Relaxed structures from a DFT study of In on Pb's site in PbTiO3 (P4mm)

They can include metastable forms and reference structures, such as a clean host or a free molecule. Learned potentials proposed many of the starting structures, and made any amorphous part.

A periodic cell (InO36Pb11Ti12, charge -1), relaxed in DD-RSH-CAM:
60
Lattice="7.6846 -3.8423 4.4826 3.8423 7.6846 -4.4826 -3.8423 7.6846 4.4826" pbc="T T T"
In 3.846 7.69 -4.421
O 3.845 5.725 -2.749
Ti 5.751 5.779 -2.334
O 2.01 2.009 -0.649
O 1.922 5.748 -0.631
O 5.785 5.76 -0.625
O 1.922 9.619 -0.63
Pb 3.833 3.828 0.132
Pb -0.004 7.687 0.138
Pb 3.845 7.685 0.145
Pb 7.689 7.681 0.137
Pb 3.835 11.538 0.133
Pb 0.001 3.809 0.151
Pb 7.716 3.848 0.162
Pb 0.002 11.564 0.15
O 0.002 5.75 1.647
O 1.964 0.003 1.734
O 5.741 0.004 1.665
O 3.849 1.937 1.671
O 7.679 1.901 1.673
O 0.003 1.956 1.73
O 1.93 3.846 1.667
O 5.778 3.846 1.68
O 9.565 3.841 1.733
O 3.843 5.769 1.674
O 7.682 5.776 1.675
O 1.913 7.684 1.661
O 5.752 7.684 1.662
O 0.003 9.617 1.651
O 3.836 9.589 1.666
O 1.932 11.526 1.678
Ti 1.909 1.906 2.146
Ti 5.762 1.923 2.134
Ti 9.623 1.938 2.143
Ti 1.921 5.755 2.12
Ti 5.769 5.766 2.128
Ti 9.624 5.754 2.143
Ti 1.922 9.613 2.123
Ti 5.756 9.6 2.143
O 5.685 -1.847 3.845
O 5.764 1.918 3.84
O -1.829 5.685 3.835
O 1.909 5.75 3.825
O 5.771 5.771 3.834
O 5.689 9.526 3.842
O 1.919 9.609 3.83
O 1.935 1.935 3.852
Pb -0.035 7.684 4.638
Pb 3.848 7.696 4.623
Pb 3.836 3.843 4.674
O 5.758 0 6.144
O -0.001 5.757 6.144
O 5.756 7.685 6.137
O 3.842 1.908 6.17
O 1.904 3.842 6.17
O 5.786 3.845 6.155
O 3.838 5.777 6.164
Ti 5.772 1.91 6.622
Ti 1.906 5.771 6.629
Ti 5.77 5.779 6.618
